Relaxed structures: SrLa2SnO6

A uniaxial stress strained SrLa2SnO6 along [11-20]. Positive strain is tensile. Indices refer to the conventional cell of the ordered crystal (R-3). The atoms and the rest of the lattice relaxed, so that the only stress is the imposed one.

SrLa2SnO6 (R-3), -1.5% uniaxial strain along [11-20], relaxed in r2SCAN (our DFT code):
{"group": "P-1", "cell": {"a": 5.938, "b": 5.982, "c": 6.006, "alpha": 61.54, "beta": 61.78, "gamma": 60.78}, "sites": [["La", "2i", 0.2692, 0.2743, 0.2715], ["O", "2i", 0.1523, 0.6967, 0.3897], ["O", "2i", 0.3005, 0.6086, 0.8445], ["O", "2i", 0.3923, 0.1541, 0.6943], ["Sn", "1h", 0.5, 0.5, 0.5], ["Sr", "1a", 0, 0, 0]]}

SrLa2SnO6 (R-3), -1.5% uniaxial strain along [11-20], relaxed in PBEsol (our DFT code):
{"group": "P-1", "cell": {"a": 5.922, "b": 5.963, "c": 5.988, "alpha": 61.51, "beta": 61.73, "gamma": 60.74}, "sites": [["La", "2i", 0.272, 0.2765, 0.2737], ["O", "2i", 0.1498, 0.6958, 0.3901], ["O", "2i", 0.3028, 0.6083, 0.8469], ["O", "2i", 0.392, 0.1521, 0.6929], ["Sn", "1h", 0.5, 0.5, 0.5], ["Sr", "1a", 0, 0, 0]]}

SrLa2SnO6 (R-3), -1.5% uniaxial strain along [11-20], relaxed in r2SCAN+SOC (our DFT code):
{"group": "P-1", "cell": {"a": 5.937, "b": 5.981, "c": 6.005, "alpha": 61.54, "beta": 61.78, "gamma": 60.78}, "sites": [["La", "2i", 0.2692, 0.2743, 0.2715], ["O", "2i", 0.1522, 0.6966, 0.3898], ["O", "2i", 0.3006, 0.6085, 0.8445], ["O", "2i", 0.3924, 0.1541, 0.6942], ["Sn", "1h", 0.5, 0.5, 0.5], ["Sr", "1a", 0, 0, 0]]}

SrLa2SnO6 (R-3), -1.5% uniaxial strain along [11-20], relaxed in WC (SIESTA):
{"group": "P-1", "cell": {"a": 5.949, "b": 5.988, "c": 6.019, "alpha": 61.5, "beta": 61.73, "gamma": 60.76}, "sites": [["La", "2i", 0.2719, 0.2764, 0.2741], ["O", "2i", 0.1491, 0.696, 0.3874], ["O", "2i", 0.3027, 0.6104, 0.8479], ["O", "2i", 0.3888, 0.1516, 0.6926], ["Sn", "1h", 0.5, 0.5, 0.5], ["Sr", "1a", 0, 0, 0]]}

SrLa2SnO6 (R-3), -3% uniaxial strain along [11-20], relaxed in r2SCAN (our DFT code):
{"group": "P-1", "cell": {"a": 5.902, "b": 5.939, "c": 6.037, "alpha": 90.82, "beta": 118.07, "gamma": 119.2}, "sites": [["La", "2i", 0.4576, 0.7234, 0.2708], ["O", "2i", 0.0952, 0.3912, 0.8429], ["O", "2i", 0.152, 0.3025, 0.3879], ["O", "2i", 0.4525, 0.8455, 0.6929], ["Sn", "1g", 0, 0.5, 0.5], ["Sr", "1a", 0, 0, 0]]}

SrLa2SnO6 (R-3), -3% uniaxial strain along [11-20], relaxed in PBEsol (our DFT code):
{"group": "P-1", "cell": {"a": 5.889, "b": 5.918, "c": 6.02, "alpha": 90.75, "beta": 118.14, "gamma": 119.25}, "sites": [["La", "2i", 0.4521, 0.7213, 0.273], ["O", "2i", 0.0922, 0.3918, 0.8453], ["O", "2i", 0.1548, 0.3027, 0.3886], ["O", "2i", 0.455, 0.8471, 0.6917], ["Sn", "1g", 0, 0.5, 0.5], ["Sr", "1a", 0, 0, 0]]}

SrLa2SnO6 (R-3), -3% uniaxial strain along [11-20], relaxed in r2SCAN+SOC (our DFT code):
{"group": "P-1", "cell": {"a": 5.901, "b": 5.938, "c": 6.037, "alpha": 90.82, "beta": 118.07, "gamma": 119.2}, "sites": [["La", "2i", 0.4576, 0.7233, 0.2708], ["O", "2i", 0.0953, 0.3913, 0.8429], ["O", "2i", 0.1521, 0.3027, 0.3879], ["O", "2i", 0.4524, 0.8455, 0.6928], ["Sn", "1g", 0, 0.5, 0.5], ["Sr", "1a", 0, 0, 0]]}

SrLa2SnO6 (R-3), -3% uniaxial strain along [11-20], relaxed in WC (SIESTA):
{"group": "P-1", "cell": {"a": 5.915, "b": 5.946, "c": 6.053, "alpha": 90.74, "beta": 118.16, "gamma": 119.27}, "sites": [["La", "2i", 0.4522, 0.7214, 0.2735], ["O", "2i", 0.0905, 0.39, 0.8465], ["O", "2i", 0.1552, 0.3024, 0.386], ["O", "2i", 0.4588, 0.8474, 0.6911], ["Sn", "1g", 0, 0.5, 0.5], ["Sr", "1a", 0, 0, 0]]}

SrLa2SnO6 (R-3), -4.5% uniaxial strain along [11-20], relaxed in r2SCAN (our DFT code):
{"group": "P-1", "cell": {"a": 5.847, "b": 5.863, "c": 6.068, "alpha": 117.9, "beta": 91.26, "gamma": 118.29}, "sites": [["La", "2i", 0.2792, 0.5405, 0.7302], ["O", "2i", 0.1546, 0.5491, 0.3084], ["O", "2i", 0.3027, 0.1537, 0.3856], ["O", "2i", 0.3907, 0.1014, 0.8412], ["Sn", "1f", 0.5, 0, 0.5], ["Sr", "1a", 0, 0, 0]]}

SrLa2SnO6 (R-3), -4.5% uniaxial strain along [11-20], relaxed in PBEsol (our DFT code):
{"group": "P-1", "cell": {"a": 5.826, "b": 5.855, "c": 6.052, "alpha": 118.0, "beta": 91.13, "gamma": 118.42}, "sites": [["La", "2i", 0.2811, 0.5469, 0.7279], ["O", "2i", 0.1536, 0.546, 0.3096], ["O", "2i", 0.3015, 0.1556, 0.3871], ["O", "2i", 0.3919, 0.0963, 0.8439], ["Sn", "1f", 0.5, 0, 0.5], ["Sr", "1a", 0, 0, 0]]}

SrLa2SnO6 (R-3), -4.5% uniaxial strain along [11-20], relaxed in r2SCAN+SOC (our DFT code):
{"group": "P-1", "cell": {"a": 5.847, "b": 5.862, "c": 6.067, "alpha": 117.89, "beta": 91.27, "gamma": 118.28}, "sites": [["La", "2i", 0.2793, 0.5405, 0.7302], ["O", "2i", 0.1545, 0.5492, 0.3085], ["O", "2i", 0.3029, 0.1539, 0.3856], ["O", "2i", 0.3908, 0.1016, 0.8413], ["Sn", "1f", 0.5, 0, 0.5], ["Sr", "1a", 0, 0, 0]]}

SrLa2SnO6 (R-3), -4.5% uniaxial strain along [11-20], relaxed in WC (SIESTA):
{"group": "P-1", "cell": {"a": 5.854, "b": 5.88, "c": 6.086, "alpha": 118.01, "beta": 91.13, "gamma": 118.44}, "sites": [["La", "2i", 0.281, 0.547, 0.7273], ["O", "2i", 0.1535, 0.542, 0.3102], ["O", "2i", 0.3012, 0.1561, 0.3847], ["O", "2i", 0.3904, 0.0947, 0.8452], ["Sn", "1f", 0.5, 0, 0.5], ["Sr", "1a", 0, 0, 0]]}

SrLa2SnO6 (R-3), -4.5% uniaxial strain along [11-20], other dimensions held, relaxed in r2SCAN (our DFT code):
{"group": "P-1", "cell": {"a": 5.847, "b": 5.905, "c": 5.974, "alpha": 118.72, "beta": 90.0, "gamma": 119.68}, "sites": [["La", "2i", 0.264, 0.5362, 0.7319], ["O", "2i", 0.1512, 0.8575, 0.6135], ["O", "2i", 0.2957, 0.9053, 0.1562], ["O", "2i", 0.3857, 0.543, 0.3022], ["Sn", "1f", 0.5, 0, 0.5], ["Sr", "1a", 0, 0, 0]]}

SrLa2SnO6 (R-3), -4.5% uniaxial strain along [11-20], other dimensions held, relaxed in PBEsol (our DFT code):
{"group": "P-1", "cell": {"a": 5.826, "b": 5.888, "c": 5.957, "alpha": 118.76, "beta": 90.0, "gamma": 119.65}, "sites": [["La", "2i", 0.2673, 0.542, 0.7296], ["O", "2i", 0.1486, 0.8538, 0.6129], ["O", "2i", 0.299, 0.9083, 0.1541], ["O", "2i", 0.385, 0.5407, 0.3035], ["Sn", "1f", 0.5, 0, 0.5], ["Sr", "1a", 0, 0, 0]]}

SrLa2SnO6 (R-3), -4.5% uniaxial strain along [11-20], other dimensions held, relaxed in r2SCAN+SOC (our DFT code):
{"group": "P-1", "cell": {"a": 5.846, "b": 5.904, "c": 5.974, "alpha": 118.72, "beta": 90.0, "gamma": 119.67}, "sites": [["La", "2i", 0.264, 0.5363, 0.7319], ["O", "2i", 0.1512, 0.8575, 0.6135], ["O", "2i", 0.2959, 0.9054, 0.1562], ["O", "2i", 0.3857, 0.543, 0.3023], ["Sn", "1f", 0.5, 0, 0.5], ["Sr", "1a", 0, 0, 0]]}

SrLa2SnO6 (R-3), -4.5% uniaxial strain along [11-20], other dimensions held, relaxed in WC (SIESTA):
{"group": "P-1", "cell": {"a": 5.854, "b": 5.915, "c": 5.985, "alpha": 118.75, "beta": 90.0, "gamma": 119.66}, "sites": [["La", "2i", 0.2678, 0.5425, 0.7293], ["O", "2i", 0.1477, 0.853, 0.6149], ["O", "2i", 0.3002, 0.9114, 0.1532], ["O", "2i", 0.3815, 0.5373, 0.3035], ["Sn", "1f", 0.5, 0, 0.5], ["Sr", "1a", 0, 0, 0]]}
